Relaxed structures: ScZr4Co5

Films of ScZr4Co5 were cut with (110) or (101) faces. Each has the bulk's composition, and bare surfaces. Indices refer to the conventional cell of the ordered crystal (P4/mmm). On the cubic axes of the simpler crystal in which Sc and Zr aren't told apart, (110) is of the type {110} and (101) is of the type {510}. The in-plane lattice was held at the bulk's, and all atoms relaxed.

ScZr4Co5 (P4/mmm), spin-polarized, relaxed in PBEsol:
{"group": "P4/mmm", "cell": {"a": 3.136, "c": 15.701}, "sites": [["Co", "1d", 0.5, 0.5, 0.5], ["Co", "2h", 0.5, 0.5, 0.1021], ["Co", "2h", 0.5, 0.5, 0.2986], ["Sc", "1a", 0, 0, 0], ["Zr", "2g", 0, 0, 0.1978], ["Zr", "2g", 0, 0, 0.3997]]}

The (110) surface of ScZr4Co5 (P4/mmm), 8.9 Å film, spin-polarized, relaxed in r2SCAN:
40
Lattice="15.9858 0 0 0 4.5256 0 0 0 19.6523" pbc="T T F"
Zr 3.221 2.263 6.412
Zr 6.4 2.263 6.364
Zr 9.586 2.263 6.364
Zr 12.765 2.263 6.412
Sc 0 2.263 6.467
Co 1.642 0 6.666
Co 4.799 0 6.698
Co 7.993 0 6.687
Co 11.187 0 6.698
Co 14.344 0 6.666
Co 1.673 2.263 8.637
Co 4.82 2.263 8.611
Co 7.993 2.263 8.594
Co 11.166 2.263 8.611
Co 14.313 2.263 8.637
Sc 0 0 8.717
Zr 3.175 0 8.699
Zr 6.394 0 8.692
Zr 9.592 0 8.692
Zr 12.811 0 8.699
Sc 0 2.263 10.935
Co 1.673 0 11.016
Co 4.82 0 11.041
Co 11.166 0 11.041
Co 14.313 0 11.016
Zr 3.175 2.263 10.953
Zr 6.394 2.263 10.961
Zr 9.592 2.263 10.961
Zr 12.811 2.263 10.953
Co 7.993 0 11.059
Co 1.642 2.263 12.986
Co 4.799 2.263 12.955
Co 7.993 2.263 12.966
Co 11.187 2.263 12.955
Co 14.344 2.263 12.986
Sc 0 0 13.185
Zr 3.221 0 13.24
Zr 12.765 0 13.24
Zr 6.4 0 13.288
Zr 9.586 0 13.288

The (110) surface of ScZr4Co5 (P4/mmm), 8.9 Å film, spin-polarized, relaxed in PBEsol:
40
Lattice="15.7013 0 0 0 4.4349 0 0 0 19.6523" pbc="T T F"
Zr 6.276 2.217 6.449
Zr 9.426 2.217 6.449
Sc 0 2.217 6.497
Zr 3.118 2.217 6.48
Zr 12.584 2.217 6.48
Co 1.64 0 6.804
Co 4.72 0 6.782
Co 7.851 0 6.784
Co 10.981 0 6.782
Co 14.061 0 6.804
Co 1.637 2.217 8.641
Co 4.734 2.217 8.577
Co 7.851 2.217 8.572
Co 10.967 2.217 8.577
Co 14.064 2.217 8.641
Sc 0 0 8.741
Zr 3.115 0 8.735
Zr 6.278 0 8.725
Zr 9.424 0 8.725
Zr 12.587 0 8.735
Sc 0 2.217 10.911
Zr 3.115 2.217 10.917
Zr 6.278 2.217 10.927
Zr 9.424 2.217 10.927
Zr 12.587 2.217 10.917
Co 1.637 0 11.011
Co 14.064 0 11.011
Co 4.734 0 11.075
Co 7.851 0 11.081
Co 10.967 0 11.075
Co 1.64 2.217 12.848
Co 14.061 2.217 12.848
Co 4.72 2.217 12.87
Co 7.851 2.217 12.868
Co 10.981 2.217 12.87
Sc 0 0 13.155
Zr 3.118 0 13.172
Zr 6.276 0 13.203
Zr 9.426 0 13.203
Zr 12.584 0 13.172

The (101) surface of ScZr4Co5 (P4/mmm), 9.2 Å film, spin-polarized, relaxed in r2SCAN:
30
Lattice="16.303 0 0 0 3.2001 0 0 0 21.6089" pbc="T T F"
Co 1.284 1.6 6.54
Zr 9.108 0 6.67
Co 4.24 1.6 7.062
Zr 12.362 0 7.204
Sc 15.649 0 7.701
Co 7.78 1.6 8.019
Zr 2.477 0 8.151
Co 10.612 1.6 8.391
Zr 5.712 0 8.622
Co 13.657 1.6 8.866
Co 0.613 1.6 9.509
Zr 8.787 0 9.82
Co 3.753 1.6 10.022
Zr 11.947 0 10.315
Sc 15.052 0 10.804
Co 6.901 1.6 10.804
Zr 1.854 0 11.294
Co 10.049 1.6 11.587
Zr 5.014 0 11.789
Co 13.189 1.6 12.1
Co 0.144 1.6 12.743
Zr 8.09 0 12.987
Co 3.189 1.6 13.218
Zr 11.324 0 13.458
Co 6.022 1.6 13.59
Sc 14.456 0 13.908
Zr 1.44 0 14.405
Co 9.562 1.6 14.547
Zr 4.693 0 14.939
Co 12.518 1.6 15.068

The (101) surface of ScZr4Co5 (P4/mmm), 9.2 Å film, spin-polarized, relaxed in PBEsol:
30
Lattice="16.0114 0 0 0 3.1359 0 0 0 21.6089" pbc="T T F"
Zr 8.931 0 6.775
Co 1.004 1.568 6.791
Co 4.224 1.568 7.244
Zr 12.042 0 7.383
Sc 15.276 0 7.692
Zr 2.411 0 8.099
Co 7.77 1.568 8.155
Co 10.459 1.568 8.516
Zr 5.674 0 8.55
Co 13.337 1.568 8.987
Co 0.565 1.568 9.47
Co 3.722 1.568 9.899
Zr 8.657 0 9.965
Zr 11.728 0 10.444
Sc 14.783 0 10.804
Co 6.777 1.568 10.804
Zr 1.827 0 11.164
Zr 4.897 0 11.643
Co 9.832 1.568 11.71
Co 12.99 1.568 12.139
Co 0.218 1.568 12.622
Zr 7.881 0 13.059
Co 3.096 1.568 13.093
Zr 11.143 0 13.51
Co 5.784 1.568 13.454
Sc 14.29 0 13.917
Zr 1.513 0 14.226
Co 9.331 1.568 14.365
Zr 4.623 0 14.834
Co 12.55 1.568 14.818
